Cu2Ga3Al3 (P-4m2)

This crystal was built from Ag2Ga3Al3 (P-4m2; itself made from AgAl3 by substitution) by replacing Ag by Cu.

GPAW relaxed the cell in PBEsol, with GPAW's PBE PAW data sets, plane waves to 550 eV, Gaussian smearing of 0.1 eV. A copy was also relaxed with the machine-learned potential PET-MAD-S 1.6.

Computing times, on virtual CPUs of a shared server
Method | k-points | One run
PBEsol (GPAW) | 9×9×4 | 87 s on 2 CPUs
PET-MAD-S 1.6 | n/a | under 1 s on 1 CPU
One run is the wall time to compute the 8-atom cell from scratch, at fixed geometry with those k-points, plus any analysis of its bands, orbitals and charges, which differs between methods.

A machine-learned potential finds that this structure, once disturbed, distorts and gains at least 70 meV per atom. The density of states is a broadened average over interpolated bands, and can be 20% or more from the value at the Fermi level itself.

Method | Formation energy (eV/atom) | Volume per atom (Å³) | Bulk modulus (GPa) | Density of states at E_F (states/eV per atom)
PBEsol | −0.001 | 15.01 | n/a | 0.33
PET-MAD-S 1.6 | 0.019 | 14.76 | 89 | n/a

It has no band gap in PBEsol.

At 0 K, PET-MAD-S 1.6 finds no imaginary vibration in a supercell of 32 atoms.

The crystal is tetragonal (P-4m2). Its primitive cell in POSCAR format:
Cu2Ga3Al3
1.0
3.8867 0 0
0 3.8867 0
0 0 7.9464
Al Ga Cu
3 3 2
Direct
0.5 0.5 0
0.5 0 0.2505
0 0.5 0.7495
0 0.5 0.2466
0.5 0.5 0.5
0.5 0 0.7534
0 0 0
0 0 0.5